Relaxed structures: Mg2BeHg9S6Te6

In Mg2BeHg9S6Te6, every Be atom was replaced by Zn or Pb. Each began in the structure of Mg2BeHg9S6Te6, and the atoms and the lattice relaxed within its symmetry.

Mg2ZnHg9S6Te6 (Cm), relaxed in PBEsol:
{"group": "Cm", "cell": {"a": 7.531, "b": 13.031, "c": 14.361, "beta": 100.03}, "sites": [["Hg", "2a", 0.0888, 0, 0.2636], ["Hg", "2a", 0.3307, 0.5, 0.4944], ["Hg", "2a", 0.3313, 0, 0.9831], ["Hg", "4b", 0.0889, 0.3327, 0.2636], ["Hg", "4b", 0.3248, 0.3354, 0.9822], ["Hg", "4b", 0.3319, 0.1663, 0.4949], ["Mg", "4b", 0.0879, 0.1665, 0.7642], ["S", "2a", 0.1408, 0.5, 0.924], ["S", "2a", 0.146, 0, 0.441], ["S", "4b", 0.1447, 0.1666, 0.9354], ["S", "4b", 0.1472, 0.3326, 0.441], ["Te", "2a", 0.3858, 0.5, 0.6925], ["Te", "2a", 0.3955, 0, 0.1816], ["Te", "4b", 0.3937, 0.3338, 0.1807], ["Te", "4b", 0.4032, 0.161, 0.6929], ["Zn", "2a", 0.0865, 0.5, 0.7598]]}

Mg2PbHg9S6Te6 (Cm), relaxed in PBEsol:
{"group": "Cm", "cell": {"a": 7.559, "b": 13.099, "c": 14.741, "beta": 99.71}, "sites": [["Hg", "2a", 0.0815, 0, 0.2632], ["Hg", "2a", 0.3219, 0, 0.9881], ["Hg", "2a", 0.3244, 0.5, 0.4871], ["Hg", "4b", 0.0912, 0.3375, 0.2624], ["Hg", "4b", 0.3288, 0.1651, 0.4829], ["Hg", "4b", 0.3352, 0.3292, 0.9892], ["Mg", "4b", 0.0872, 0.1676, 0.7619], ["Pb", "2a", 0.0891, 0.5, 0.7796], ["S", "2a", 0.1441, 0, 0.4367], ["S", "2a", 0.1611, 0.5, 0.9791], ["S", "4b", 0.1451, 0.167, 0.9315], ["S", "4b", 0.1455, 0.3345, 0.4361], ["Te", "2a", 0.3876, 0, 0.1832], ["Te", "2a", 0.4042, 0.5, 0.681], ["Te", "4b", 0.3858, 0.1728, 0.6775], ["Te", "4b", 0.3993, 0.3299, 0.1844]]}
